Relaxed structures: Zr2Ga

Films of Zr2Ga with (10-10) faces were cut to different thicknesses. Each has the bulk's composition, and bare surfaces. The in-plane lattice was held at the bulk's, and all atoms relaxed.

Zr2Ga (P63/mmc), relaxed in r2SCAN+D3(BJ):
{"group": "P6_3/mmc", "cell": {"a": 4.832, "c": 5.821}, "sites": [["Ga", "2d", "1/3", "2/3", 0.75], ["Zr", "2a", 0, 0, 0], ["Zr", "2c", "1/3", "2/3", 0.25]]}

The (10-10) surface of Zr2Ga (P63/mmc), 4.2 Å film, relaxed in r2SCAN:
6
Lattice="4.8581 0 0 0 5.8572 0 0 0 15.7797" pbc="T T F"
Zr 0 1.464 6.428
Ga 0 4.393 6.665
Zr 2.429 0 7.89
Zr 2.429 2.929 7.89
Ga 0 1.464 9.115
Zr 0 4.393 9.352

The (10-10) surface of Zr2Ga (P63/mmc), 4.2 Å film, relaxed in PBEsol:
6
Lattice="4.8146 0 0 0 5.7794 0 0 0 15.7797" pbc="T T F"
Zr 0 1.445 6.459
Ga 0 4.335 6.653
Zr 2.407 0 7.89
Zr 2.407 2.89 7.89
Ga 0 1.445 9.126
Zr 0 4.335 9.321

The (10-10) surface of Zr2Ga (P63/mmc), 4.2 Å film, relaxed in r2SCAN+D3(BJ):
6
Lattice="4.8322 0 0 0 5.8206 0 0 0 15.7797" pbc="T T F"
Zr 0 1.455 6.417
Ga 0 4.365 6.67
Zr 2.416 0 7.89
Zr 2.416 2.91 7.89
Ga 0 1.455 9.11
Zr 0 4.365 9.363

The (10-10) surface of Zr2Ga (P63/mmc), 8.3 Å film, relaxed in r2SCAN:
12
Lattice="4.8581 0 0 0 5.8572 0 0 0 19.9493" pbc="T T F"
Zr 0 1.464 6.507
Ga 0 4.393 6.577
Zr 2.429 2.932 7.806
Zr 2.429 5.854 7.806
Ga 0 1.464 9.265
Zr 0 4.393 9.288
Zr 2.429 1.464 10.661
Ga 2.429 4.393 10.685
Zr 0 0.004 12.144
Zr 0 2.925 12.144
Ga 2.429 1.464 13.372
Zr 2.429 4.393 13.442

The (10-10) surface of Zr2Ga (P63/mmc), 8.3 Å film, relaxed in PBEsol:
12
Lattice="4.8146 0 0 0 5.7794 0 0 0 19.9493" pbc="T T F"
Zr 0 1.445 6.577
Ga 0 4.335 6.59
Zr 2.407 2.891 7.83
Zr 2.407 5.778 7.83
Ga 0 1.445 9.296
Zr 0 4.335 9.281
Zr 2.407 1.445 10.668
Ga 2.407 4.335 10.654
Zr 0 0.002 12.119
Zr 0 2.888 12.119
Ga 2.407 1.445 13.359
Zr 2.407 4.335 13.372

The (10-10) surface of Zr2Ga (P63/mmc), 8.3 Å film, relaxed in r2SCAN+D3(BJ):
12
Lattice="4.8322 0 0 0 5.8206 0 0 0 19.9493" pbc="T T F"
Zr 0 1.455 6.501
Ga 0 4.365 6.579
Zr 2.416 2.913 7.809
Zr 2.416 5.818 7.809
Ga 0 1.455 9.259
Zr 0 4.365 9.289
Zr 2.416 1.455 10.66
Ga 2.416 4.365 10.69
Zr 0 0.003 12.14
Zr 0 2.907 12.14
Ga 2.416 1.455 13.37
Zr 2.416 4.365 13.448

The (10-10) surface of Zr2Ga (P63/mmc), 12.5 Å film, relaxed in r2SCAN+D3(BJ):
18
Lattice="4.8322 0 0 0 5.8206 0 0 0 24.1188" pbc="T T F"
Zr 0 1.455 6.471
Ga 0 4.365 6.572
Zr 2.416 2.916 7.799
Zr 2.416 5.815 7.799
Ga 0 1.455 9.242
Zr 0 4.365 9.281
Zr 2.416 1.455 10.672
Ga 2.416 4.365 10.671
Zr 0 0 12.059
Zr 0 2.91 12.059
Ga 2.416 1.455 13.448
Zr 2.416 4.365 13.447
Zr 0 1.455 14.838
Ga 0 4.365 14.877
Zr 2.416 0.006 16.32
Zr 2.416 2.904 16.32
Ga 0 1.455 17.547
Zr 0 4.365 17.648

The (10-10) surface of Zr2Ga (P63/mmc), 16.7 Å film, relaxed in r2SCAN:
24
Lattice="4.8581 0 0 0 5.8572 0 0 0 28.2884" pbc="T T F"
Zr 0 1.464 6.426
Ga 0 4.393 6.532
Zr 2.429 0.004 7.773
Zr 2.429 2.925 7.773
Ga 0 1.464 9.203
Zr 0 4.393 9.246
Zr 2.429 1.464 10.643
Ga 2.429 4.393 10.643
Zr 0 2.929 12.04
Zr 0 5.856 12.04
Ga 2.429 1.464 13.441
Zr 2.429 4.393 13.438
Ga 0 4.393 14.847
Zr 0 1.464 14.85
Zr 2.429 0.001 16.249
Zr 2.429 2.928 16.249
Ga 0 1.464 17.646
Zr 0 4.393 17.645
Zr 2.429 1.464 19.043
Ga 2.429 4.393 19.085
Zr 0 2.932 20.515
Zr 0 5.853 20.515
Ga 2.429 1.464 21.757
Zr 2.429 4.393 21.862

The (10-10) surface of Zr2Ga (P63/mmc), 16.7 Å film, relaxed in PBEsol:
24
Lattice="4.8146 0 0 0 5.7794 0 0 0 28.2884" pbc="T T F"
Zr 0 1.445 6.556
Ga 0 4.335 6.604
Zr 2.407 2.897 7.816
Zr 2.407 5.772 7.816
Ga 0 1.445 9.284
Zr 0 4.335 9.299
Zr 2.407 1.445 10.684
Ga 2.407 4.335 10.67
Zr 0 0.004 12.058
Zr 0 2.885 12.058
Zr 2.407 4.335 13.443
Ga 2.407 1.445 13.452
Zr 0 1.445 14.846
Ga 0 4.335 14.836
Zr 2.407 2.894 16.23
Zr 2.407 5.775 16.23
Ga 0 1.445 17.618
Zr 0 4.335 17.605
Zr 2.407 1.445 18.99
Ga 2.407 4.335 19.005
Zr 0 0.008 20.473
Zr 0 2.882 20.473
Ga 2.407 1.445 21.684
Zr 2.407 4.335 21.732

The (10-10) surface of Zr2Ga (P63/mmc), 16.7 Å film, relaxed in r2SCAN+D3(BJ):
24
Lattice="4.8322 0 0 0 5.8206 0 0 0 28.2884" pbc="T T F"
Zr 0 1.455 6.443
Ga 0 4.365 6.554
Zr 2.416 0.007 7.801
Zr 2.416 2.904 7.801
Ga 0 1.455 9.22
Zr 0 4.365 9.265
Zr 2.416 1.455 10.661
Ga 2.416 4.365 10.661
Zr 0 2.915 12.05
Zr 0 5.816 12.05
Ga 2.416 1.455 13.445
Zr 2.416 4.365 13.444
Zr 0 1.455 14.845
Ga 0 4.365 14.843
Zr 2.416 0.005 16.239
Zr 2.416 2.905 16.239
Ga 0 1.455 17.627
Zr 0 4.365 17.627
Zr 2.416 1.455 19.023
Ga 2.416 4.365 19.069
Zr 0 2.917 20.488
Zr 0 5.814 20.488
Ga 2.416 1.455 21.735
Zr 2.416 4.365 21.846
